Relaxed structures: Ca2SCl2

In Ca2SCl2, a fraction x of the Ca atoms was replaced by Sr. Every composition used one cell of 10 atoms with 4 of these sites, and the atoms and the lattice relaxed.

Ca2SCl2 (R-3m), relaxed in r2SCAN+D3(BJ) (our DFT code):
{"group": "R-3m", "cell": {"a": 4.037, "c": 27.13}, "sites": [["Ca", "6c", 0, 0, 0.3937], ["Cl", "6c", 0, 0, 0.221], ["S", "3a", 0, 0, 0]]}

Ca2SCl2 (R-3m), relaxed in rVV10 (our DFT code):
{"group": "R-3m", "cell": {"a": 4.061, "c": 26.986}, "sites": [["Ca", "6c", 0, 0, 0.3945], ["Cl", "6c", 0, 0, 0.2196], ["S", "3a", 0, 0, 0]]}

Ca2SCl2 (started in R-3m), relaxed in vdW-DF2 (VASP):
{"group": "C2/m", "cell": {"a": 7.133, "b": 4.118, "c": 9.475, "beta": 104.52}, "sites": [["Ca", "4i", 0.106, 0.5, 0.8177], ["Cl", "4i", 0.2207, 0, 0.6618], ["S", "2a", 0, 0, 0]]}

Ca2SCl2 (R-3m), relaxed in LDA (GPAW):
{"group": "R-3m", "cell": {"a": 3.963, "c": 26.299}, "sites": [["Ca", "6c", 0, 0, 0.3945], ["Cl", "6c", 0, 0, 0.2192], ["S", "3a", 0, 0, 0]]}

Ca2SCl2 (R-3m), relaxed in r2SCAN+D4 (our DFT code):
{"group": "R-3m", "cell": {"a": 4.049, "c": 27.448}, "sites": [["Ca", "6c", 0, 0, 0.3931], ["Cl", "6c", 0, 0, 0.2222], ["S", "3a", 0, 0, 0]]}

Ca2SCl2 (R-3m), relaxed in HSE06+D3(BJ) (our DFT code):
{"group": "R-3m", "cell": {"a": 4.012, "c": 26.607}, "sites": [["Ca", "6c", 0, 0, 0.3945], ["Cl", "6c", 0, 0, 0.2196], ["S", "3a", 0, 0, 0]]}

Ca2SCl2 (R-3m), relaxed in vdW-DF-C09 (SIESTA):
{"group": "R-3m", "cell": {"a": 4.02, "c": 26.636}, "sites": [["Ca", "6c", 0, 0, 0.3947], ["Cl", "6c", 0, 0, 0.2189], ["S", "3a", 0, 0, 0]]}

SrCa3S2Cl4 (Pm), relaxed in rVV10 (our DFT code):
{"group": "Pm", "cell": {"a": 7.165, "b": 4.129, "c": 9.329, "beta": 105.03}, "sites": [["Ca", "1a", 0.3959, 0, 0.1859], ["Ca", "1a", 0.6078, 0, 0.8251], ["Ca", "1b", 0.8959, 0.5, 0.1867], ["Cl", "1a", 0.2385, 0, 0.6474], ["Cl", "1a", 0.7814, 0, 0.3423], ["Cl", "1b", 0.2801, 0.5, 0.3369], ["Cl", "1b", 0.6967, 0.5, 0.659], ["S", "1a", 0.9977, 0, 0.0052], ["S", "1b", 0.5051, 0.5, 0.0062], ["Sr", "1b", 0.1009, 0.5, 0.8053]]}

SrCa3S2Cl4 (Pm), relaxed in HSE06+D3(BJ) (our DFT code):
{"group": "Pm", "cell": {"a": 7.079, "b": 4.078, "c": 9.197, "beta": 105.05}, "sites": [["Ca", "1a", 0.3959, 0, 0.1859], ["Ca", "1a", 0.6079, 0, 0.8252], ["Ca", "1b", 0.8957, 0.5, 0.1866], ["Cl", "1a", 0.2384, 0, 0.6477], ["Cl", "1a", 0.7814, 0, 0.3423], ["Cl", "1b", 0.2799, 0.5, 0.3369], ["Cl", "1b", 0.6973, 0.5, 0.659], ["S", "1a", 0.998, 0, 0.005], ["S", "1b", 0.5047, 0.5, 0.0061], ["Sr", "1b", 0.1008, 0.5, 0.8052]]}

SrCaSCl2 (P2/m), relaxed in rVV10 (our DFT code):
{"group": "P2/m", "cell": {"a": 7.294, "b": 4.192, "c": 9.374, "beta": 105.83}, "sites": [["Ca", "2m", 0.3949, 0, 0.1776], ["Cl", "2m", 0.2341, 0, 0.6461], ["Cl", "2n", 0.3051, 0.5, 0.3368], ["S", "1a", 0, 0, 0], ["S", "1e", 0.5, 0.5, 0], ["Sr", "2n", 0.0978, 0.5, 0.8018]]}

SrCaSCl2 (P2/m), relaxed in vdW-DF2 (VASP):
{"group": "P2/m", "cell": {"a": 7.402, "b": 4.255, "c": 9.566, "beta": 105.7}, "sites": [["Ca", "2m", 0.3948, 0, 0.177], ["Cl", "2m", 0.2348, 0, 0.6492], ["Cl", "2n", 0.3035, 0.5, 0.3342], ["S", "1a", 0, 0, 0], ["S", "1e", 0.5, 0.5, 0], ["Sr", "2n", 0.0986, 0.5, 0.8035]]}

SrCaSCl2 (P2/m), relaxed in LDA (GPAW):
{"group": "P2/m", "cell": {"a": 7.123, "b": 4.092, "c": 9.141, "beta": 105.95}, "sites": [["Ca", "2m", 0.3948, 0, 0.1767], ["Cl", "2m", 0.2348, 0, 0.6453], ["Cl", "2n", 0.3071, 0.5, 0.3372], ["S", "1a", 0, 0, 0], ["S", "1e", 0.5, 0.5, 0], ["Sr", "2n", 0.097, 0.5, 0.8008]]}

SrCaSCl2 (P2/m), relaxed in r2SCAN+D4 (our DFT code):
{"group": "P2/m", "cell": {"a": 7.273, "b": 4.181, "c": 9.553, "beta": 105.6}, "sites": [["Ca", "2m", 0.394, 0, 0.1733], ["Cl", "2m", 0.2364, 0, 0.6559], ["Cl", "2n", 0.303, 0.5, 0.3287], ["S", "1a", 0, 0, 0], ["S", "1e", 0.5, 0.5, 0], ["Sr", "2n", 0.0991, 0.5, 0.8069]]}

SrCaSCl2 (P2/m), relaxed in HSE06+D3(BJ) (our DFT code):
{"group": "P2/m", "cell": {"a": 7.205, "b": 4.139, "c": 9.241, "beta": 105.82}, "sites": [["Ca", "2m", 0.3947, 0, 0.1775], ["Cl", "2m", 0.2342, 0, 0.6464], ["Cl", "2n", 0.3041, 0.5, 0.3367], ["S", "1a", 0, 0, 0], ["S", "1e", 0.5, 0.5, 0], ["Sr", "2n", 0.098, 0.5, 0.8019]]}

SrCaSCl2 (P2/m), relaxed in vdW-DF-C09 (SIESTA):
{"group": "P2/m", "cell": {"a": 7.231, "b": 4.153, "c": 9.239, "beta": 105.93}, "sites": [["Ca", "2m", 0.3948, 0, 0.1777], ["Cl", "2m", 0.2344, 0, 0.6433], ["Cl", "2n", 0.3066, 0.5, 0.3387], ["S", "1a", 0, 0, 0], ["S", "1e", 0.5, 0.5, 0], ["Sr", "2n", 0.0971, 0.5, 0.8001]]}

Sr3CaS2Cl4 (Pm), relaxed in rVV10 (our DFT code):
{"group": "Pm", "cell": {"a": 7.409, "b": 4.271, "c": 9.382, "beta": 105.45}, "sites": [["Ca", "1a", 0.3941, 0, 0.1816], ["Cl", "1a", 0.2138, 0, 0.6444], ["Cl", "1a", 0.7608, 0, 0.348], ["Cl", "1b", 0.3012, 0.5, 0.3377], ["Cl", "1b", 0.7161, 0.5, 0.6507], ["S", "1a", 0.0063, 0, 0.0068], ["S", "1b", 0.4987, 0.5, 0.0051], ["Sr", "1a", 0.6035, 0, 0.8128], ["Sr", "1b", 0.1039, 0.5, 0.8119], ["Sr", "1b", 0.9015, 0.5, 0.2011]]}

Sr3CaS2Cl4 (Pm), relaxed in HSE06+D3(BJ) (our DFT code):
{"group": "Pm", "cell": {"a": 7.318, "b": 4.218, "c": 9.245, "beta": 105.47}, "sites": [["Ca", "1a", 0.3939, 0, 0.1814], ["Cl", "1a", 0.2141, 0, 0.6448], ["Cl", "1a", 0.761, 0, 0.3476], ["Cl", "1b", 0.3006, 0.5, 0.3376], ["Cl", "1b", 0.7165, 0.5, 0.6512], ["S", "1a", 0.006, 0, 0.0067], ["S", "1b", 0.4988, 0.5, 0.0049], ["Sr", "1a", 0.6035, 0, 0.8128], ["Sr", "1b", 0.1041, 0.5, 0.812], ["Sr", "1b", 0.9015, 0.5, 0.201]]}

Sr2SCl2 (C2/m), relaxed in r2SCAN+D3(BJ) (our DFT code):
{"group": "C2/m", "cell": {"a": 7.492, "b": 4.326, "c": 9.5, "beta": 105.25}, "sites": [["Cl", "4i", 0.2187, 0, 0.6563], ["S", "2a", 0, 0, 0], ["Sr", "4i", 0.104, 0.5, 0.8121]]}

Sr2SCl2 (started in C2/m), relaxed in rVV10 (our DFT code):
{"group": "R-3m", "cell": {"a": 4.345, "c": 27.201}, "sites": [["Cl", "6c", 0, 0, 0.2167], ["S", "3a", 0, 0, 0], ["Sr", "6c", 0, 0, 0.397]]}

Sr2SCl2 (C2/m), relaxed in vdW-DF2 (VASP):
{"group": "C2/m", "cell": {"a": 7.64, "b": 4.411, "c": 9.616, "beta": 105.34}, "sites": [["Cl", "4i", 0.2178, 0, 0.6529], ["S", "2a", 0, 0, 0], ["Sr", "4i", 0.1034, 0.5, 0.8101]]}

Sr2SCl2 (started in C2/m), relaxed in HSE06+D3(BJ) (our DFT code):
{"group": "R-3m", "cell": {"a": 4.292, "c": 26.798}, "sites": [["Cl", "6c", 0, 0, 0.2169], ["S", "3a", 0, 0, 0], ["Sr", "6c", 0, 0, 0.397]]}

Sr2SCl2 (started in C2/m), relaxed in vdW-DF-C09 (SIESTA):
{"group": "R-3m", "cell": {"a": 4.313, "c": 26.715}, "sites": [["Cl", "6c", 0, 0, 0.2158], ["S", "3a", 0, 0, 0], ["Sr", "6c", 0, 0, 0.3975]]}
